Relaxed structures from a DFT study of Al on Ba's site in BaTiO3 (P4mm)

They can include metastable forms and reference structures, such as a clean host or a free molecule. Learned potentials proposed many of the starting structures, and made any amorphous part.

A periodic cell (AlBa11O36Ti12, charge +1), relaxed in r2SCAN:
60
Lattice="-3.972 -7.944 -4.1134 3.972 -7.944 4.1134 -7.944 3.972 4.1134" pbc="T T T"
Ti -5.879 -6.011 -2.182
O -1.951 -11.951 -1.985
O -3.96 -9.961 -1.979
O -5.981 -7.929 -1.977
O -1.949 -7.944 -1.984
O -7.981 -5.927 -1.988
O -3.959 -5.923 -1.982
O -1.942 -3.928 -1.998
Ba -3.98 -7.958 -0.045
Ba -7.979 -3.981 -0.035
Ba -3.982 -3.982 -0.021
Ba -0.021 -3.954 -0.022
O -2.027 -13.861 0.142
O -1.988 -9.927 0.141
O -9.9 -6.003 0.139
O -5.972 -5.975 0.126
O -1.98 -5.971 0.112
O -5.967 -1.969 0.114
O -2.01 -2.009 0.114
O -5.988 -9.959 0.187
Ti -2.023 -5.98 1.939
Ti -9.994 -5.898 1.929
Ti -6.022 -5.95 1.95
Ti -9.956 -2.052 1.929
Ti -5.988 -1.993 1.944
Ti -1.952 -1.945 1.904
Ti -1.991 -9.955 1.969
Ti -5.905 -9.868 2.008
Ti 1.921 -5.892 1.995
O -1.966 -11.882 2.131
O -4.002 -9.962 2.125
O 0.028 -9.887 2.11
O -5.997 -7.974 2.133
O -1.992 -7.937 2.124
O -7.923 -5.958 2.124
O -3.96 -5.978 2.088
O 0.038 -6.001 2.117
O -5.965 -3.973 2.079
O -1.965 -3.979 2.097
O -7.924 -1.99 2.118
O -3.976 -1.961 2.088
O -5.997 0.03 2.123
O -6.173 -11.918 2.301
O -7.936 -10.144 2.298
O 2.197 -7.941 2.292
Ba -3.967 -3.957 3.867
Ba -7.961 -7.98 4.092
Ba -3.963 -7.921 4.098
Ba 0.033 -7.945 4.089
Ba -7.942 -3.974 4.098
Ba -0.017 -3.963 4.107
Ba -3.968 -0.029 4.104
O -5.913 -9.888 4.251
O -5.925 -5.925 4.265
O -2.008 -5.922 4.28
O -5.926 -2.014 4.273
Ti -6.015 -6.027 6.102
Ti -1.91 -6.013 6.111
O -3.977 -5.744 6.397
Al -3.979 -3.975 6.816

A periodic cell (AlBa25O78Ti26, charge +1), relaxed in r2SCAN:
130
Lattice="11.9159 3.972 0 0 11.9159 -4.1134 3.972 0 12.3402" pbc="T T T"
Ti 1.922 10.003 -2.183
Ti 9.92 9.993 -2.152
Ti 9.965 13.973 -2.189
Ti 5.928 9.933 -2.146
O 0.026 5.937 -1.995
O 1.998 7.908 -1.993
O 5.986 7.911 -1.996
O 4.009 9.918 -1.993
O 7.989 9.899 -2.002
O 2.019 11.911 -1.976
O 5.983 11.902 -2.001
O 9.952 11.884 -1.997
O 7.956 13.902 -1.995
O 11.925 13.87 -1.976
Ba 3.993 3.974 0.002
Ba 7.982 3.97 -0.007
Ba 3.974 7.942 -0.021
Ba 7.955 7.944 -0.017
Ba 11.926 7.908 -0.013
Ba 3.986 11.915 -0.04
Ba 7.965 11.92 -0.03
Ba 11.918 11.905 -0.009
O 2.034 2.018 0.13
O 5.971 1.982 0.114
O 1.996 5.947 0.113
O 5.976 5.957 0.117
O 9.907 5.991 0.13
O 1.982 9.928 0.113
O 5.983 9.922 0.107
O 9.944 9.92 0.119
O 9.943 13.911 0.139
Ti 1.955 1.946 1.924
Ti 9.994 5.917 1.921
Ti 1.981 9.895 1.938
Ti 5.987 9.903 1.94
Ti 5.968 1.985 1.957
Ti 2.008 5.921 1.954
Ti 6 5.945 1.957
Ti 9.954 9.897 1.958
Ti 9.941 13.886 1.967
O 3.994 1.979 2.117
O 1.991 3.991 2.116
O 5.967 3.979 2.111
O 9.916 3.974 2.136
O 3.97 5.973 2.116
O 7.938 5.961 2.12
O 11.925 5.988 2.135
O 1.989 7.969 2.118
O 5.968 7.96 2.117
O 9.939 7.961 2.122
O 3.982 9.935 2.089
O 7.946 9.937 2.119
O 11.919 9.942 2.117
O 5.977 11.935 2.091
O 9.93 11.938 2.124
O 11.926 13.918 2.127
Ba 3.983 11.917 3.874
Ba 3.976 3.962 4.072
Ba 7.957 3.976 4.092
Ba 11.917 3.977 4.085
Ba 3.983 7.944 4.077
Ba 7.969 7.936 4.085
Ba 11.922 7.95 4.091
Ba 7.959 11.914 4.083
Ba 11.927 11.911 4.08
O 1.983 1.998 4.237
O 5.978 1.999 4.226
O 5.958 5.968 4.248
O 9.94 5.966 4.258
O 9.937 9.945 4.252
O 13.912 9.943 4.253
O 5.936 9.968 4.269
O 9.939 13.907 4.256
O 13.941 13.943 4.278
Ti 5.981 1.973 6.055
Ti 5.969 5.917 6.083
Ti 9.937 5.949 6.087
Ti 13.895 5.94 6.061
Ti 6.037 9.867 6.102
Ti 9.99 9.931 6.092
Ti 13.943 9.884 6.089
Ti 13.856 13.839 6.107
Ti 9.938 13.901 6.09
O 3.984 2.01 6.208
O 7.944 2.008 6.24
O 5.965 3.993 6.235
O 9.939 3.998 6.248
O 13.901 3.995 6.209
O 3.974 5.967 6.24
O 7.937 5.987 6.238
O 11.928 5.983 6.242
O 5.919 7.986 6.234
O 9.926 7.977 6.243
O 13.907 7.969 6.238
O 7.915 9.987 6.232
O 11.921 9.957 6.235
O 9.954 11.936 6.245
O 13.953 11.963 6.235
O 11.952 13.947 6.23
O 3.977 10.137 6.4
O 5.756 11.904 6.414
Al 3.983 11.909 6.812
Ba 3.979 3.971 8.208
Ba 7.95 3.979 8.205
Ba 11.922 3.977 8.199
Ba 7.954 7.942 8.221
Ba 11.918 7.948 8.215
Ba 3.978 7.985 8.217
Ba 7.923 11.911 8.224
Ba 11.914 11.91 8.233
O 9.938 9.924 8.349
O 13.921 9.929 8.342
O 5.938 1.949 8.386
O 13.947 5.921 8.38
O 5.963 5.955 8.352
O 9.941 5.951 8.361
O 5.998 9.892 8.365
O 13.875 13.867 8.357
Ti 6.023 2.046 10.22
Ti 5.921 6.026 10.196
Ti 9.885 5.954 10.201
Ti 13.848 6.018 10.216
O 7.931 1.934 10.344
O 5.928 3.907 10.343
O 7.965 5.929 10.343
O 11.967 5.895 10.341
O 13.966 7.884 10.339
O 9.928 3.948 10.354
O 3.99 1.765 10.514
O 14.126 3.967 10.527

A periodic cell (AlBa11O36Ti12, charge +1), relaxed in HSE06:
60
Lattice="-3.972 -7.944 -4.1134 3.972 -7.944 4.1134 -7.944 3.972 4.1134" pbc="T T T"
Ti -5.872 -6.019 -2.194
O -1.946 -11.96 -1.975
O -3.958 -9.959 -1.968
O -5.982 -7.928 -1.968
O -1.95 -7.945 -1.976
O -7.989 -5.917 -1.98
O -3.956 -5.918 -1.974
O -1.939 -3.918 -1.989
Ba -3.977 -7.944 -0.058
Ba -7.975 -3.985 -0.032
Ba -3.988 -3.976 -0.025
O -1.98 -5.974 0.137
O -5.97 -1.965 0.138
O -2.017 -2.014 0.138
O -2.03 -13.856 0.175
O -5.983 -9.952 0.211
O -1.994 -9.929 0.169
O -9.895 -6.008 0.168
O -5.973 -5.978 0.152
Ti -2.037 -5.986 1.922
Ti -10.006 -5.895 1.912
Ti -6.039 -5.943 1.931
Ti -9.958 -2.061 1.914
Ti -5.997 -1.996 1.921
Ti -1.958 -1.947 1.883
Ti -1.99 -9.96 1.953
Ti -5.901 -9.862 1.993
O -1.965 -11.87 2.137
O -4.003 -9.967 2.126
O 0.037 -9.882 2.114
O -5.996 -7.978 2.137
O -1.995 -7.936 2.127
O -7.912 -5.96 2.136
O -3.956 -5.981 2.095
O 0.045 -6.012 2.119
O -5.958 -3.971 2.087
O -1.964 -3.982 2.101
O -7.917 -1.989 2.13
O -3.975 -1.962 2.101
O -6.003 0.033 2.129
O -6.165 -11.918 2.297
O -7.934 -10.139 2.293
O 2.196 -7.937 2.288
Ba -3.961 -3.964 3.821
Ba -7.963 -7.984 4.08
Ba -3.96 -7.923 4.087
Ba 0.034 -7.946 4.082
Ba -7.943 -3.975 4.075
Ba -0.019 -3.98 4.073
Ba -7.964 0.026 4.084
Ba -3.982 -0.014 4.078
O -5.904 -9.884 4.28
O -5.925 -5.928 4.284
O -2.004 -5.928 4.303
O -5.926 -2.013 4.294
Ti -6.017 -6.031 6.08
Ti -1.904 -6.023 6.093
Ti -6.035 -1.913 6.089
O -3.972 -5.748 6.395
Al -3.975 -3.974 6.775

A periodic cell (AlBa11O36Ti12, net moment 1 μB), relaxed in HSE06:
60
Lattice="-3.972 -7.944 -4.1134 3.972 -7.944 4.1134 -7.944 3.972 4.1134" pbc="T T T"
Ti -5.893 -5.941 -2.196
O -1.93 -11.968 -1.981
O -3.95 -9.962 -1.973
O -5.986 -7.974 -1.96
O -1.934 -7.948 -1.98
O -8.007 -5.943 -1.987
O -3.928 -5.944 -1.977
Ba -3.975 -7.95 -0.055
Ba -7.992 -3.992 -0.036
Ba -3.968 -3.978 -0.031
O -1.989 -9.934 0.11
O -5.972 -5.989 0.139
O -1.969 -5.957 0.112
O -5.971 -1.973 0.088
O -2.012 -2.011 0.13
O -2.037 -13.872 0.156
O -6.002 -9.954 0.192
O -9.883 -6.014 0.184
Ti -6.029 -5.957 1.926
Ti -2.03 -5.991 1.911
Ti -10.007 -5.885 1.946
Ti -9.981 -2.043 1.916
Ti -6.002 -2.008 1.896
Ti -1.956 -1.914 1.885
Ti -5.901 -9.87 1.985
Ti -1.985 -9.945 1.965
O -1.966 -12.014 2.137
O -4.068 -9.985 2.125
O 0.098 -9.888 2.108
O -6.008 -7.966 2.13
O -1.984 -7.855 2.124
O -7.895 -5.951 2.133
O -3.967 -5.957 2.079
O 0.057 -5.988 2.115
O -5.958 -3.964 2.066
O -1.961 -3.972 2.102
O -7.894 -1.997 2.112
O -3.999 -1.962 2.075
O -9.86 0.034 2.113
O -6.017 0.03 2.104
O -6.172 -11.92 2.294
O -7.947 -10.14 2.306
Ba -3.959 -3.949 3.818
Ba -7.967 -7.963 4.079
Ba -3.971 -7.925 4.065
Ba 0.051 -7.939 4.073
Ba -7.944 -3.975 4.08
Ba -0.013 -3.958 4.077
Ba -7.96 0.031 4.085
Ba -3.983 -0.019 4.067
O -5.911 -9.881 4.275
O -5.903 -5.928 4.263
O -2.013 -5.921 4.294
O -5.921 -2.01 4.283
Ti -6.013 -6.031 6.073
Ti -1.918 -6.029 6.086
Ti -6.026 -1.911 6.085
O -3.963 -5.753 6.404
O -5.744 -3.973 6.382
Al -3.979 -3.976 6.767

A periodic cell (AlBa11O36Ti12, charge +1), relaxed in DD-RSH-CAM:
60
Lattice="-3.972 -7.944 -4.1134 3.972 -7.944 4.1134 -7.944 3.972 4.1134" pbc="T T T"
Ti -5.872 -6.022 -2.196
O -1.944 -11.965 -1.976
O -3.958 -9.96 -1.974
O -5.98 -7.93 -1.974
O -1.951 -7.947 -1.983
O -7.997 -5.918 -1.978
O -3.958 -5.923 -1.979
O -1.939 -3.914 -1.989
Ba -3.975 -7.944 -0.053
Ba -7.972 -3.985 -0.033
Ba -3.987 -3.978 -0.039
O -1.979 -5.975 0.142
O -5.97 -1.964 0.143
O -2.019 -2.015 0.141
O -2.03 -13.854 0.183
O -5.976 -9.948 0.226
O -1.995 -9.926 0.178
O -9.893 -6.012 0.174
O -5.971 -5.981 0.16
Ti -2.036 -5.994 1.915
Ti -10.011 -5.895 1.908
Ti -6.043 -5.946 1.93
Ti -9.961 -2.065 1.912
Ti -6.003 -1.996 1.916
Ti -1.957 -1.944 1.875
Ti -1.99 -9.964 1.951
Ti -5.9 -9.862 1.998
O -1.966 -11.87 2.139
O -4.003 -9.965 2.133
O 0.038 -9.875 2.117
O -6 -7.98 2.139
O -1.994 -7.937 2.13
O -7.909 -5.959 2.132
O -3.95 -5.973 2.097
O 0.048 -6.011 2.12
O -5.952 -3.972 2.087
O -1.966 -3.984 2.098
O -7.917 -1.991 2.126
O -3.975 -1.968 2.097
O -6.006 0.032 2.124
O -6.17 -11.919 2.294
O -7.933 -10.144 2.291
O 2.205 -7.936 2.283
Ba -3.956 -3.955 3.829
Ba -7.965 -7.975 4.09
Ba -3.966 -7.921 4.086
Ba 0.036 -7.942 4.085
Ba -7.946 -3.974 4.075
Ba -0.015 -3.975 4.074
Ba -7.964 0.025 4.081
Ba -3.98 -0.018 4.07
O -5.906 -9.884 4.288
O -5.927 -5.925 4.293
O -2.002 -5.93 4.313
O -5.927 -2.01 4.302
Ti -6.019 -6.031 6.081
Ti -1.907 -6.024 6.095
Ti -6.036 -1.915 6.087
O -3.974 -5.74 6.388
Al -3.973 -3.973 6.747

A periodic cell (AlBa11O36Ti12, net moment 1 μB), relaxed in DD-RSH-CAM:
60
Lattice="-3.972 -7.944 -4.1134 3.972 -7.944 4.1134 -7.944 3.972 4.1134" pbc="T T T"
Ti -5.874 -5.963 -2.206
O -1.93 -11.971 -1.979
O -3.954 -9.961 -1.974
O -5.987 -7.968 -1.96
O -1.935 -7.944 -1.981
O -8.016 -5.95 -1.986
O -3.931 -5.948 -1.982
Ba -3.975 -7.949 -0.057
Ba -0.03 -11.932 -0.029
Ba -7.991 -4.001 -0.049
Ba -3.967 -3.986 -0.049
O -1.99 -9.929 0.095
O -1.971 -5.951 0.118
O -5.971 -1.974 0.095
O -2.009 -2.012 0.134
O -2.034 -13.882 0.156
O -6.005 -9.95 0.208
O -9.882 -6.021 0.199
O -5.971 -5.996 0.159
Ti -6.028 -5.961 1.929
Ti -2.03 -5.984 1.903
Ti -9.968 -2.052 1.913
Ti -6.001 -2.006 1.892
Ti -1.949 -1.921 1.877
Ti -5.909 -9.87 1.992
Ti -1.988 -9.938 1.966
Ti -10.001 -5.885 1.957
O -1.967 -12.041 2.138
O -4.088 -9.987 2.129
O 0.119 -9.88 2.106
O -6.012 -7.968 2.138
O -1.985 -7.829 2.123
O 0.055 -5.983 2.116
O -7.894 -5.948 2.134
O -3.964 -5.947 2.079
O -5.959 -3.959 2.063
O -1.962 -3.955 2.105
O -7.901 -1.999 2.103
O -4.005 -1.964 2.069
O -9.858 0.041 2.108
O -6.025 0.029 2.101
O -7.948 -10.148 2.301
Ba -3.96 -3.943 3.812
Ba -3.972 -7.924 4.058
Ba 0.052 -7.936 4.075
Ba -7.947 -3.973 4.076
Ba -0.005 -3.961 4.087
Ba -7.961 0.025 4.084
Ba -3.979 -0.018 4.06
O -5.913 -9.881 4.284
O -5.9 -5.928 4.269
O -2.017 -5.917 4.304
O -5.923 -2.007 4.301
Ti -6.005 -6.032 6.073
Ti -1.917 -6.028 6.083
Ti -6.027 -1.91 6.094
O -3.961 -5.745 6.403
O -5.733 -3.973 6.372
O -2.212 -3.978 6.403
Al -3.979 -3.976 6.75
